Relaxed structures: Si2C3

In Si2C3, every Si atom was replaced by Ge or Sn. Each began in the structure of Si2C3, and the atoms and the lattice relaxed within its symmetry.

Si2C3 (R3m), unstable to distortion according to a learned potential, relaxed in rVV10:
{"group": "R3m", "cell": {"a": 2.817, "c": 45.166}, "sites": [["C", "3a", 0, 0, 0.009], ["C", "3a", 0, 0, 0.0428], ["C", "3a", 0, 0, 0.2726], ["C", "3a", 0, 0, 0.388], ["C", "3a", 0, 0, 0.4218], ["C", "3a", 0, 0, 0.6642], ["Si", "3a", 0, 0, 0.2308], ["Si", "3a", 0, 0, 0.6218], ["Si", "3a", 0, 0, 0.773], ["Si", "3a", 0, 0, 0.826]]}

Ge2C3 (R3m), unstable to distortion according to a learned potential, relaxed in rVV10:
{"group": "R3m", "cell": {"a": 2.922, "c": 46.971}, "sites": [["C", "3a", 0, 0, 0.3341], ["C", "3a", 0, 0, 0.5808], ["C", "3a", 0, 0, 0.6124], ["C", "3a", 0, 0, 0.7278], ["C", "3a", 0, 0, 0.9576], ["C", "3a", 0, 0, 0.9898], ["Ge", "3a", 0, 0, 0.1725], ["Ge", "3a", 0, 0, 0.227], ["Ge", "3a", 0, 0, 0.3771], ["Ge", "3a", 0, 0, 0.7709]]}

Sn2C3 (R3m), unstable to distortion according to a learned potential, relaxed in rVV10:
{"group": "R3m", "cell": {"a": 3.185, "c": 50.759}, "sites": [["C", "3a", 0, 0, 0.3313], ["C", "3a", 0, 0, 0.5849], ["C", "3a", 0, 0, 0.6132], ["C", "3a", 0, 0, 0.7279], ["C", "3a", 0, 0, 0.9585], ["C", "3a", 0, 0, 0.9874], ["Sn", "3a", 0, 0, 0.171], ["Sn", "3a", 0, 0, 0.2294], ["Sn", "3a", 0, 0, 0.3751], ["Sn", "3a", 0, 0, 0.7714]]}

Ge2C3 (R3m), held on the lattice of Si2C3, relaxed in rVV10:
{"group": "R3m", "cell": {"a": 2.817, "c": 45.168}, "sites": [["C", "3a", 0, 0, 0.0096], ["C", "3a", 0, 0, 0.0431], ["C", "3a", 0, 0, 0.2693], ["C", "3a", 0, 0, 0.3881], ["C", "3a", 0, 0, 0.4208], ["C", "3a", 0, 0, 0.6654], ["Ge", "3a", 0, 0, 0.2256], ["Ge", "3a", 0, 0, 0.6215], ["Ge", "3a", 0, 0, 0.7758], ["Ge", "3a", 0, 0, 0.8308]]}
